Relaxed structures: LaIr2Al3

In LaIr2Al3, one La atom in 6 was replaced by Sr or Y. All runs used one cell of 36 atoms, in which the atoms and the lattice relaxed.

Sr substituting for La in LaIr2Al3 (P6/mmm), 1 in 6, relaxed in r2SCAN (VASP):
{"group": "R-3m", "cell": {"a": 9.597, "c": 24.494}, "sites": [["Al", "18h", 0.0005, 0.5003, 0.084], ["Al", "18h", 0.0014, 0.5007, 0.4158], ["Al", "18h", 0.0018, 0.5009, 0.2505], ["Ir", "18f", 0, 0.3378, 0], ["Ir", "18g", 0, 0.3354, 0.5], ["La", "3b", 0, 0, 0.5], ["La", "6c", 0, 0, 0.1667], ["La", "6c", 0, 0, 0.3332], ["Sr", "3a", 0, 0, 0]]}

Sr substituting for La in LaIr2Al3 (P6/mmm), 1 in 6, relaxed in PBEsol (VASP):
{"group": "R-3m", "cell": {"a": 9.529, "c": 24.468}, "sites": [["Al", "18h", 0.0006, 0.5003, 0.0841], ["Al", "18h", 0.0008, 0.5004, 0.4157], ["Al", "18h", 0.0013, 0.5007, 0.2505], ["Ir", "18f", 0, 0.3385, 0], ["Ir", "18g", 0, 0.3355, 0.5], ["La", "3b", 0, 0, 0.5], ["La", "6c", 0, 0, 0.1668], ["La", "6c", 0, 0, 0.3332], ["Sr", "3a", 0, 0, 0]]}

Y substituting for La in LaIr2Al3 (P6/mmm), 1 in 6, relaxed in r2SCAN (VASP):
{"group": "R-3m", "cell": {"a": 9.526, "c": 24.585}, "sites": [["Al", "18h", 0.0009, 0.5004, 0.0831], ["Al", "18h", 0.0047, 0.5024, 0.7497], ["Al", "18h", 0.0055, 0.5027, 0.5836], ["Ir", "18f", 0, 0.3321, 0], ["Ir", "18g", 0, 0.3331, 0.5], ["La", "3b", 0, 0, 0.5], ["La", "6c", 0, 0, 0.1674], ["La", "6c", 0, 0, 0.3335], ["Y", "3a", 0, 0, 0]]}

Y substituting for La in LaIr2Al3 (P6/mmm), 1 in 6, relaxed in PBEsol (VASP):
{"group": "R-3m", "cell": {"a": 9.458, "c": 24.571}, "sites": [["Al", "18h", 0.0004, 0.5002, 0.083], ["Al", "18h", 0.0038, 0.5019, 0.7498], ["Al", "18h", 0.004, 0.502, 0.5834], ["Ir", "18f", 0, 0.3314, 0], ["Ir", "18g", 0, 0.3328, 0.5], ["La", "3b", 0, 0, 0.5], ["La", "6c", 0, 0, 0.1673], ["La", "6c", 0, 0, 0.3334], ["Y", "3a", 0, 0, 0]]}
